Crystal record: GeSi9C4 (Cm)

The starting structure is that of Si (Fd-3m), with 1/14 of the Si replaced by Ge and 2/7 of the Si replaced by C in one ordered arrangement.

How was it computed?
r2SCAN: meta-GGA DFT (our DFT code), gave the structure
PBEsol: plane-wave DFT (our DFT code), relaxed for itself

Computing times, on virtual CPUs of a shared Intel Xeon (Granite Rapids) server
Method | k-points | One run
r2SCAN (our DFT code) | 11×5×5 | 4.5 min on 4 CPUs
r2SCAN (GPAW) | 11×5×5 | not given
PBEsol (our DFT code) | 11×5×5 | 2.2 min on 2 CPUs
r2SCAN (our DFT code, second run) | 11×5×5 | 6.2 min on 4 CPUs
One run is the wall time to compute the 14-atom cell from scratch, at fixed geometry with those k-points, plus any analysis of its bands, orbitals and charges, which differs between methods.

The formation energy's elemental references include diamond-cubic C. The density of states is a broadened average over interpolated bands, and can be 20% or more from the value at the Fermi level itself.

What does the calculation predict?
Property | Method and value
Formation energy (eV/atom) | r2SCAN gives 0.180, PBEsol gives 0.185
Volume per atom (Å³) | r2SCAN gives 14.20, PBEsol gives 14.03
Density of states within 0.4 eV of E_F (states/eV per atom) | r2SCAN gives 0.08, PBEsol gives 0.15

It has no band gap in r2SCAN, and the states at the Fermi level are mainly Si p. The tight-binding model GFN1-xTB disagrees on the volume per atom, giving 15.46 Å³.

What is known of its stability?
At 0 K, the machine-learned potential PET-MAD-S 1.6 finds no imaginary vibration in a supercell of 56 atoms. In r2SCAN it is unstable against its elements.

Where are the atoms?
The crystal is monoclinic (Cm). Its primitive cell in POSCAR format:
GeSi9C4
1.0
0.0005 -3.394 0.0005
-2.9575 1.6955 -6.9091
8.4583 0.0017 -0.0401
C Si Ge
4 9 1
Direct
0.2937 0.5873 0.1117
0.1294 0.2588 0.699
0.5702 0.1403 0.2075
0.4315 0.863 0.5228
0.8537 0.7074 0.0858
0.7014 0.4027 0.3713
0.2993 0.5986 0.3456
0.5736 0.1472 0.9859
0.1613 0.3226 0.9426
0.017 0.0339 0.255
0.0029 0.0058 0.5224
0.8503 0.7006 0.8121
0.4283 0.8565 0.7471
0.6876 0.3752 0.6413